Relaxed structures: TaW3S7Se

One point defect at a time was put into TaW3S7Se: S vacancy (site 2 of 7); S interstitial; W interstitial. The perfect cell has 24 atoms. Its lattice was held, and the atoms relaxed.

A neutral S vacancy (site 2 of 7) in TaW3S7Se (Cm), 24-atom cell, relaxed in r2SCAN+D3(BJ):
23
Lattice="0 6.451 0 1.1617 -3.2255 -5.4687 -12.6755 -1.6128 0.1645" pbc="T T T"
S -6.809 -3.226 -5.277
S -6.809 0 -5.276
S -0.5 -1.603 -4.865
S -0.5 1.603 -4.865
W -2.195 0 -4.297
W -2.198 3.225 -4.257
Ta -8.714 -3.226 -3.735
Ta -8.713 0 -3.735
S -10.443 -1.612 -3.146
S -10.442 1.613 -3.145
Se -4.24 0 -2.775
Se -4.25 3.225 -2.814
S -7.376 -1.613 -2.495
S -7.375 1.614 -2.495
S -1.109 0 -2.156
W -2.773 1.653 -1.549
W -2.773 4.798 -1.549
W -9.286 -1.613 -1.03
W -9.285 1.613 -1.031
S -10.988 0.001 -0.45
S -10.987 3.225 -0.45
S -4.654 1.583 -0.058
S -4.653 4.868 -0.058

A neutral S vacancy (site 2 of 7) in TaW3S7Se (Cm), 24-atom cell, relaxed in rVV10:
23
Lattice="0 6.5408 0 1.1777 -3.2704 -5.5427 -12.7828 -1.6352 0.1809" pbc="T T T"
S -6.849 -3.27 -5.335
S -6.848 0 -5.335
S -0.481 -1.627 -4.927
S -0.481 1.626 -4.927
W -2.203 0 -4.352
W -2.208 3.27 -4.306
Ta -8.785 -3.271 -3.778
Ta -8.784 0.001 -3.777
S -10.539 -1.635 -3.177
S -10.539 1.635 -3.178
Se -4.307 3.27 -2.853
Se -4.288 0 -2.813
S -7.428 -1.636 -2.518
S -7.427 1.636 -2.517
S -1.101 0 -2.181
W -2.789 1.68 -1.569
W -2.789 4.861 -1.569
W -9.366 -1.635 -1.03
W -9.365 1.636 -1.031
S -11.095 0.001 -0.446
S -11.095 3.27 -0.445
S -4.699 1.605 -0.055
S -4.698 4.935 -0.055

A neutral S interstitial in TaW3S7Se (Cm), 24-atom cell, relaxed in r2SCAN+D3(BJ) (doubtful: the cells may differ in a second way, such as a distortion that only some of them made, so their differences needn't come from the stated change):
25
Lattice="0 6.451 0 1.1617 -3.2255 -5.4687 -12.6755 -1.6128 0.1645" pbc="T T T"
S -0.687 -2.42 -5.339
S -0.686 0.872 -5.338
W -2.356 -0.774 -4.781
W -2.425 2.451 -4.823
S -6.717 -2.386 -4.718
S -6.653 0.837 -4.686
Se -4.379 -0.778 -3.296
Se -4.406 2.456 -3.289
Ta -8.592 0.839 -3.211
Ta -8.561 -2.387 -3.084
S -1.349 2.45 -2.72
S -10.323 -0.773 -2.577
S -1.248 -0.773 -2.621
S -10.326 2.451 -2.579
W -2.96 0.83 -2.015
W -2.955 4.073 -2.014
S -7.221 -0.752 -1.94
S -7.229 2.429 -1.94
S -12.358 0.836 -0.701
W -9.098 -0.852 -0.48
S -4.841 0.863 -0.537
W -9.101 2.53 -0.481
S -4.841 4.04 -0.541
S -10.628 0.838 0.123
S -10.884 4.065 0.093

A neutral S interstitial in TaW3S7Se (Cm), 24-atom cell, relaxed in rVV10 (doubtful: the cells may differ in a second way, such as a distortion that only some of them made, so their differences needn't come from the stated change):
25
Lattice="0 6.5408 0 1.1777 -3.2704 -5.5427 -12.7828 -1.6352 0.1809" pbc="T T T"
S -0.661 -2.455 -5.412
S -9.549 -2.421 -5.388
S -0.66 0.885 -5.411
W -2.43 2.485 -4.897
S -6.769 -2.419 -4.761
W -2.356 -0.785 -4.847
S -6.705 0.849 -4.729
Se -4.419 -0.789 -3.345
Se -4.445 2.49 -3.338
Ta -8.678 0.85 -3.235
Ta -8.639 -2.42 -3.1
S -1.345 2.485 -2.769
S -1.23 -0.784 -2.658
S -10.432 -0.785 -2.596
S -10.435 2.486 -2.598
W -2.97 0.84 -2.044
W -2.966 4.132 -2.042
S -7.278 -0.76 -1.947
S -7.287 2.461 -1.947
S -12.463 0.846 -0.72
S -4.881 4.095 -0.552
W -9.183 -0.87 -0.469
S -4.88 0.877 -0.548
W -9.187 2.571 -0.47
S -11.001 4.122 0.112

A neutral W interstitial in TaW3S7Se (Cm), 24-atom cell, relaxed in r2SCAN+D3(BJ) (doubtful: the cells may differ in a second way, such as a distortion that only some of them made, so their differences needn't come from the stated change):
25
Lattice="0 6.451 0 1.1617 -3.2255 -5.4687 -12.6755 -1.6128 0.1645" pbc="T T T"
S -0.457 -2.402 -5.277
S -0.459 0.823 -5.296
S -6.998 -2.413 -4.805
S -6.999 0.834 -4.806
W -2.167 -0.805 -4.72
W -2.167 2.451 -4.72
Ta -8.897 -2.376 -3.263
Ta -8.897 0.797 -3.263
Se -4.241 -0.78 -3.234
Se -4.24 2.426 -3.234
S -10.666 -0.789 -2.684
S -10.61 2.436 -2.69
S -1.088 -0.804 -2.549
S -1.088 2.451 -2.549
S -7.539 -0.79 -1.999
S -7.55 2.436 -2.016
W -2.77 0.823 -1.916
W -2.819 4.049 -1.949
W 0.221 4.049 -1.348
W -9.499 -0.789 -0.581
S -4.673 0.823 -0.453
W -9.465 2.436 -0.549
S -4.664 4.049 -0.442
S -11.183 0.824 0.043
S -11.183 4.048 0.043

A neutral W interstitial in TaW3S7Se (Cm), 24-atom cell, relaxed in rVV10 (doubtful: the cells may differ in a second way, such as a distortion that only some of them made, so their differences needn't come from the stated change):
25
Lattice="0 6.5408 0 1.1777 -3.2704 -5.5427 -12.7828 -1.6352 0.1809" pbc="T T T"
S -0.459 0.835 -5.357
S -0.459 -2.436 -5.345
S -7.022 -2.446 -4.856
S -7.023 0.845 -4.856
W -2.2 -0.82 -4.788
W -2.2 2.489 -4.788
Ta -8.948 -2.407 -3.291
Se -4.312 -0.792 -3.279
Ta -8.948 0.806 -3.291
Se -4.311 2.462 -3.278
S -10.745 -0.801 -2.708
S -10.689 2.47 -2.717
S -1.1 -0.811 -2.585
S -1.1 2.48 -2.585
S -7.567 -0.801 -2.012
S -7.581 2.47 -2.029
W -2.855 4.106 -1.971
W -2.814 0.834 -1.934
W 0.223 4.105 -1.368
W -9.557 -0.8 -0.578
S -4.749 0.835 -0.459
W -9.523 2.47 -0.544
S -4.732 4.105 -0.449
S -11.271 0.833 0.059
S -11.271 4.107 0.059
